Crystal record: MgCu2SnTe4 (Amm2)

MgCu2SnTe4 was derived from MgCu2GeTe4 (I-42m) by rearranging the Mg and Ge atoms into a pattern of space group Amm2, then replacing Ge by Sn.

r2SCAN: meta-GGA DFT (VASP), gave the structure
HSE06: hybrid DFT (VASP), at the r2SCAN geometry
PBEsol: plane-wave DFT (GPAW), relaxed for itself
SevenNet-l3i5: machine-learned potential, relaxed for itself

Computing times, on virtual CPUs of a shared Intel Xeon server
Method | k-points | One run
r2SCAN (VASP) | 9×6×6 | not given
r2SCAN (GPAW) | 9×6×6 | 4.4 min on 8 CPUs
PBEsol (GPAW) | 9×6×6 | 2.5 min on 4 CPUs
HSE06 (VASP) | 8×6×6 | not given
SevenNet-l3i5 | n/a | under 1 s on 1 CPU
One run is the wall time to compute the 8-atom cell from scratch, at fixed geometry with those k-points, plus any analysis of its bands, orbitals and charges, which differs between methods. HSE06 (VASP) takes its exact exchange from every second k-point along each axis.

HSE06 tends to make a metal's bands too wide and its moments too large, so a GGA is often nearer to measurement. The density of states is a broadened average over interpolated bands, and can be 20% or more from the value at the Fermi level itself.

data_MgCu2SnTe4
_symmetry_space_group_name_H-M 'Amm2'
_symmetry_Int_Tables_number 38
_cell_length_a 4.423
_cell_length_b 8.767
_cell_length_c 12.389
_cell_angle_alpha 90
_cell_angle_beta 90
_cell_angle_gamma 90
loop_
_atom_site_label
_atom_site_fract_x
_atom_site_fract_y
_atom_site_fract_z
Mg1 0 0 0.0107
Sn1 0 0 0.4913
Cu1 0.5 0.2443 0.2496
Te1 0 0.2603 0.3591
Te2 0.5 0 0.1364
Te3 0.5 0 0.6443

At 0 K, SevenNet-l3i5 finds no imaginary vibration in a supercell of 16 atoms.

Method | Formation energy (eV/atom) | Volume per atom (Å³) | Bulk modulus (GPa) | Density of states at E_F (states/eV per atom)
r2SCAN | −0.351 | 30.03 | n/a | 0.24
HSE06 | n/a | n/a | n/a | 0.12
PBEsol | −0.238 | 29.30 | n/a | 0.29
SevenNet-l3i5 | −0.306 | 31.11 | 40 | n/a

It has no band gap in r2SCAN, and the states at the Fermi level are mainly Te p and Cu d. It has none in HSE06 either.